Relaxed structures: GaAlAsSb

The amount of Fe in GaAlAsSb was varied, by putting it in place of one Ga atom in cells of 32 and 16 atoms. In each cell the atoms and the lattice relaxed.

Fe substituting for Ga in GaAlAsSb (Pmm2), 12.5% Fe, spin-polarized, relaxed in PBE (VASP):
{"group": "Fmm2", "cell": {"a": 16.802, "b": 16.907, "c": 11.971}, "sites": [["Al", "16e", 0.1242, 0.1256, 0.7393], ["Al", "16e", 0.1249, 0.1234, 0.241], ["As", "8c", 0, 0.1244, 0.1252], ["As", "8c", 0, 0.1246, 0.6226], ["As", "16e", 0.2498, 0.1243, 0.6255], ["Fe", "4a", 0, 0, 0.5202], ["Ga", "4a", 0, 0, 0.008], ["Ga", "8b", 0.25, 0.25, 0.0093], ["Ga", "8c", 0, 0.2496, 0.0089], ["Ga", "8d", 0.247, 0, 0.5062], ["Sb", "8d", 0.1161, 0, 0.3797], ["Sb", "8d", 0.1257, 0, 0.8733], ["Sb", "16e", 0.1251, 0.2494, 0.3746]]}

Fe substituting for Ga in GaAlAsSb (Pmm2), 25% Fe, spin-polarized, relaxed in PBE (VASP):
16
Lattice="4.1669 4.2299 5.9863 -4.1669 4.2299 -5.9863 -4.1669 -4.2299 5.9863" pbc="T T T"
Ga -2.083 2.115 -2.888
As -2.083 4.225 -1.515
Al -4.171 4.207 -0.123
Sb 0.006 6.345 1.467
Sb -4.314 2.115 1.553
Sb 0.147 2.115 1.553
Ga -2.083 -2.115 3.075
Ga -2.083 2.115 3.057
Fe 2.083 2.115 3.256
As -2.083 -0.004 4.47
As -2.083 4.234 4.47
As 2.083 4.235 4.471
Al -4.163 -0.023 5.863
Al -0.004 4.253 5.863
Sb -0.006 2.115 7.454
Al 0.004 0.023 11.849
